Relaxed structures: La2Rh4InSn3

One point defect at a time was put into La2Rh4InSn3: Rh vacancy (site 3 of 3); In-on-Sn antisite (4-fold site); In-on-Sn antisite (5-fold site). The perfect cell has 30 atoms. Its lattice was held, and the atoms relaxed.

La2Rh4InSn3 (P-4m2), relaxed in r2SCAN:
{"group": "P-4m2", "cell": {"a": 4.49, "c": 10.829}, "sites": [["In", "1c", 0.5, 0.5, 0.5], ["La", "2g", 0, 0.5, 0.7523], ["Rh", "1a", 0, 0, 0], ["Rh", "1b", 0.5, 0.5, 0], ["Rh", "2g", 0, 0.5, 0.3648], ["Sn", "1d", 0, 0, 0.5], ["Sn", "2g", 0, 0.5, 0.1266]]}

A neutral Rh vacancy (site 3 of 3) in La2Rh4InSn3 (P-4m2), 30-atom cell, relaxed in r2SCAN:
29
Lattice="4.4901 4.4901 0 -4.4901 8.9801 0 0 0 10.8291" pbc="T T T"
Sn -2.228 4.502 1.358
Sn 2.245 4.49 1.396
Sn -2.262 8.968 1.358
La 0 2.245 2.63
La 0.031 6.754 2.693
La -0.031 11.206 2.693
Rh 2.245 4.49 4.009
Rh -2.22 8.996 3.953
Rh 2.22 8.964 3.953
Sn 0.022 0.038 5.414
Sn -0.022 4.452 5.414
In -2.245 6.735 5.441
In 2.11 2.23 5.484
In 2.38 6.75 5.484
Sn 0 8.98 5.464
Rh 0.081 6.674 6.853
Rh -0.081 11.286 6.853
La 2.245 4.49 8.159
La -2.193 8.917 8.176
La 2.193 9.043 8.176
Sn 0 2.245 9.353
Sn 0.037 6.712 9.452
Sn -0.037 11.249 9.452
Rh -0.014 0.038 10.798
Rh 2.201 2.247 10.816
Rh 0.014 4.452 10.798
Rh -2.245 6.735 10.783
Rh 2.289 6.733 10.816
Rh 0 8.98 10.808

A neutral Rh vacancy (site 3 of 3) in La2Rh4InSn3 (P-4m2), 30-atom cell, relaxed in PBEsol:
29
Lattice="4.434 4.434 0 -4.434 8.8681 0 0 0 10.8392" pbc="T T T"
Sn -2.186 4.437 1.367
Sn 2.217 4.434 1.396
Sn -2.248 8.865 1.367
La 0 2.217 2.665
La 0.037 6.67 2.687
La -0.037 11.066 2.687
Rh 2.196 8.838 3.95
Rh -2.196 8.899 3.95
Rh 2.217 4.434 4
Sn 0.018 0.036 5.44
Sn -0.018 4.398 5.44
In -2.217 6.651 5.431
In 2.083 2.208 5.523
In 2.351 6.66 5.523
Sn 0 8.868 5.466
Rh 0.06 6.601 6.888
Rh -0.06 11.135 6.888
La 2.217 4.434 8.165
La -2.147 8.783 8.19
La 2.147 8.953 8.19
Sn 0 2.217 9.23
Sn 0.054 6.615 9.478
Sn -0.054 11.121 9.478
Rh -0.017 0.081 10.786
Rh 2.129 2.221 10.805
Rh 0.017 4.354 10.786
Rh 2.305 6.648 10.805
Rh -2.217 6.651 10.8
Rh 0 8.868 10.83

A neutral In-on-Sn antisite (4-fold site) in La2Rh4InSn3 (P-4m2), 30-atom cell, relaxed in r2SCAN:
{"group": "C222", "cell": {"a": 6.35, "b": 19.05, "c": 10.829}, "sites": [["In", "2c", 0, 0.5, 0.5], ["In", "2d", 0, 0, 0.5], ["In", "4h", 0, 0.1645, 0.5], ["La", "4k", 0.25, 0.25, 0.7503], ["La", "8l", 0.2476, 0.417, 0.2452], ["Rh", "2a", 0, 0, 0], ["Rh", "2b", 0, 0.5, 0], ["Rh", "4g", 0, 0.168, 0], ["Rh", "4g", 0, 0.3324, 0], ["Rh", "4k", 0.25, 0.25, 0.3674], ["Rh", "8l", 0.2461, 0.4164, 0.6378], ["Sn", "4h", 0, 0.3334, 0.5], ["Sn", "4k", 0.25, 0.25, 0.1291], ["Sn", "8l", 0.2488, 0.084, 0.8751]]}

A neutral In-on-Sn antisite (4-fold site) in La2Rh4InSn3 (P-4m2), 30-atom cell, relaxed in PBEsol:
{"group": "C222", "cell": {"a": 6.271, "b": 18.812, "c": 10.839}, "sites": [["In", "2c", 0, 0.5, 0.5], ["In", "2d", 0, 0, 0.5], ["In", "4h", 0, 0.1635, 0.5], ["La", "4k", 0.25, 0.25, 0.7478], ["La", "8l", 0.248, 0.4177, 0.2449], ["Rh", "2a", 0, 0, 0], ["Rh", "2b", 0, 0.5, 0], ["Rh", "4g", 0, 0.1692, 0], ["Rh", "4g", 0, 0.3311, 0], ["Rh", "4k", 0.25, 0.25, 0.369], ["Rh", "8l", 0.2458, 0.417, 0.64], ["Sn", "4h", 0, 0.3344, 0.5], ["Sn", "4k", 0.25, 0.25, 0.1326], ["Sn", "8l", 0.2488, 0.0848, 0.8756]]}

A neutral In-on-Sn antisite (5-fold site) in La2Rh4InSn3 (P-4m2), 30-atom cell, relaxed in r2SCAN:
30
Lattice="4.4901 4.4901 0 -4.4901 8.9801 0 0 0 10.8291" pbc="T T T"
Rh -0.01 4.532 0.017
Rh -2.245 6.735 0.006
Rh 2.202 6.746 0.017
Rh 0 8.98 0.005
Rh -2.202 11.214 0.017
Rh 0.01 13.429 0.017
Sn 2.245 4.49 1.35
Sn -2.239 8.974 1.376
Sn 2.239 8.987 1.376
La 0 2.245 2.645
La 0.003 6.732 2.665
La -0.003 11.229 2.665
Rh 2.245 4.49 3.935
Rh -2.24 4.484 3.959
Rh -2.25 8.986 3.959
In 2.243 2.254 5.409
Sn 0.006 4.489 5.411
Sn 4.484 4.491 5.411
In -2.245 6.735 5.414
In 2.247 6.726 5.409
Sn 0 8.98 5.415
Rh 0 2.245 6.866
Rh 0.006 6.73 6.871
Rh -0.006 11.231 6.871
La -2.236 4.476 8.15
La -2.254 8.994 8.15
La 2.245 4.49 8.178
Sn -0.017 6.749 9.448
Sn 0.017 11.211 9.448
In 0 2.245 9.493

A neutral In-on-Sn antisite (5-fold site) in La2Rh4InSn3 (P-4m2), 30-atom cell, relaxed in PBEsol:
30
Lattice="4.434 4.434 0 -4.434 8.8681 0 0 0 10.8392" pbc="T T T"
Rh -0.013 4.472 0.017
Rh -2.217 6.651 0.007
Rh 2.178 6.664 0.017
Rh 0 8.868 0.005
Rh -2.178 11.072 0.017
Rh 0.013 13.264 0.017
Sn 2.217 4.434 1.358
Sn -2.209 8.86 1.39
Sn 2.209 8.876 1.39
La 0 2.217 2.645
La 0.004 6.646 2.674
La -0.004 11.09 2.674
Rh 2.217 4.434 3.924
Rh -2.214 4.43 3.954
Rh -2.22 8.873 3.954
In 2.213 2.227 5.412
Sn 0.007 4.431 5.414
Sn 4.427 4.437 5.414
In 2.221 6.641 5.412
In -2.217 6.651 5.423
Sn 0 8.868 5.423
Rh 0 2.217 6.885
Rh 0.009 6.643 6.888
Rh -0.009 11.093 6.888
La -2.209 4.421 8.15
La 2.217 4.434 8.182
La -2.225 8.881 8.15
Sn -0.016 6.664 9.448
Sn 0.016 11.072 9.448
In 0 2.217 9.488
